Orthorhombic CuBSe2 from first principles

The starting structure is a calculated one from the Alexandria database (agm003037510).

HSE06: hybrid DFT (VASP), gave the structure
r2SCAN: meta-GGA DFT (VASP), relaxed for itself
SevenNet-l3i5: machine-learned potential, relaxed for itself

Computing times, on virtual CPUs of a shared AMD EPYC server
Method | k-points | One run
HSE06 (VASP) | 2×2×2 | 5.7 min on 12 CPUs
r2SCAN (VASP) | 4×4×4 | 4.3 min on 12 CPUs
N12-SX (VASP) | 2×2×2 | 3 min on 12 CPUs
SevenNet-l3i5 | n/a | 1 s on 1 CPU
One run is the wall time to compute the 16-atom cell from scratch, at fixed geometry with those k-points, plus any analysis of its bands, orbitals and charges, which differs between methods. Semilocal runs correct the energies, forces and stresses of HSE06 (VASP) for a coarse k-mesh, and a single run's time leaves them out.

The HSE06 k-mesh is coarse, which can put its gap about 0.1 eV off.

The crystal is orthorhombic (Pna21). Its primitive cell in POSCAR format:
CuBSe2
1.0
6.1215 0 0
0 7.4334 0
0 0 5.9858
B Cu Se
4 4 8
Direct
0.0631 0.6265 0.0081
0.9369 0.3735 0.5081
0.4369 0.1265 0.5081
0.5631 0.8735 0.0081
0.0869 0.125 0.0008
0.9131 0.875 0.5008
0.4131 0.625 0.5008
0.5869 0.375 0.0008
0.0544 0.6022 0.6577
0.9456 0.3978 0.1577
0.4456 0.1022 0.1577
0.5544 0.8978 0.6577
0.1096 0.147 0.6044
0.8904 0.853 0.1044
0.3904 0.647 0.1044
0.6096 0.353 0.6044

At 0 K, PBEsol in the program VASP finds no imaginary vibration at the zone centre.

Property | Method and value
Band gap (eV) | HSE06 gives 2.70, r2SCAN gives 1.86
Formation energy (eV/atom) | HSE06 gives −0.246, r2SCAN gives −0.189, SevenNet-l3i5 gives −0.112
Volume per atom (Å³) | HSE06 gives 17.02, r2SCAN gives 16.96, SevenNet-l3i5 gives 17.38
Bulk modulus (GPa) | SevenNet-l3i5 gives 71

In HSE06 the gap is indirect; the valence edge is mainly Se p and Cu d. PBEsol in the program VASP disagrees on the bulk modulus, giving 100 GPa.